Relaxed structures: LaCuTa2O7Cl

In LaCuTa2O7Cl, every Ta atom was replaced by V or Sb. Each began in the structure of LaCuTa2O7Cl, and the atoms and the lattice relaxed within its symmetry.

LaCuTa2O7Cl (P4/mmm), spin-polarized, unstable to distortion according to a learned potential, relaxed in r2SCAN (VASP):
{"group": "P4/mmm", "cell": {"a": 3.872, "c": 11.766}, "sites": [["Cl", "1b", 0, 0, 0.5], ["Cu", "1d", 0.5, 0.5, 0.5], ["La", "1a", 0, 0, 0], ["O", "1c", 0.5, 0.5, 0], ["O", "2h", 0.5, 0.5, 0.3446], ["O", "4i", 0, 0.5, 0.1553], ["Ta", "2h", 0.5, 0.5, 0.1927]]}

LaCuTa2O7Cl (P4/mmm), spin-polarized, unstable to distortion according to a learned potential, relaxed in PBEsol (VASP):
{"group": "P4/mmm", "cell": {"a": 3.864, "c": 11.671}, "sites": [["Cl", "1b", 0, 0, 0.5], ["Cu", "1d", 0.5, 0.5, 0.5], ["La", "1a", 0, 0, 0], ["O", "1c", 0.5, 0.5, 0], ["O", "2h", 0.5, 0.5, 0.3449], ["O", "4i", 0, 0.5, 0.1539], ["Ta", "2h", 0.5, 0.5, 0.1914]]}

LaCuV2O7Cl (P4/mmm), spin-polarized, unstable to distortion according to a learned potential, relaxed in PBEsol (VASP):
{"group": "P4/mmm", "cell": {"a": 3.659, "c": 11.387}, "sites": [["Cl", "1b", 0, 0, 0.5], ["Cu", "1d", 0.5, 0.5, 0.5], ["La", "1a", 0, 0, 0], ["O", "1c", 0.5, 0.5, 0], ["O", "2h", 0.5, 0.5, 0.3399], ["O", "4i", 0, 0.5, 0.163], ["V", "2h", 0.5, 0.5, 0.1951]]}

LaCuSb2O7Cl (P4/mmm), spin-polarized, unstable to distortion according to a learned potential, relaxed in PBEsol (VASP):
{"group": "P4/mmm", "cell": {"a": 3.886, "c": 11.755}, "sites": [["Cl", "1b", 0, 0, 0.5], ["Cu", "1d", 0.5, 0.5, 0.5], ["La", "1a", 0, 0, 0], ["O", "1c", 0.5, 0.5, 0], ["O", "2h", 0.5, 0.5, 0.346], ["O", "4i", 0, 0.5, 0.1459], ["Sb", "2h", 0.5, 0.5, 0.1899]]}

LaCuV2O7Cl (P4/mmm), held on the lattice of LaCuTa2O7Cl, spin-polarized, relaxed in r2SCAN (VASP):
{"group": "P4/mmm", "cell": {"a": 3.872, "c": 11.766}, "sites": [["Cl", "1b", 0, 0, 0.5], ["Cu", "1d", 0.5, 0.5, 0.5], ["La", "1a", 0, 0, 0], ["O", "1c", 0.5, 0.5, 0], ["O", "2h", 0.5, 0.5, 0.3305], ["O", "4i", 0, 0.5, 0.1584], ["V", "2h", 0.5, 0.5, 0.1892]]}

LaCuV2O7Cl (P4/mmm), held on the lattice of LaCuTa2O7Cl, spin-polarized, relaxed in PBEsol (VASP):
{"group": "P4/mmm", "cell": {"a": 3.864, "c": 11.671}, "sites": [["Cl", "1b", 0, 0, 0.5], ["Cu", "1d", 0.5, 0.5, 0.5], ["La", "1a", 0, 0, 0], ["O", "1c", 0.5, 0.5, 0], ["O", "2h", 0.5, 0.5, 0.3299], ["O", "4i", 0, 0.5, 0.1567], ["V", "2h", 0.5, 0.5, 0.1875]]}
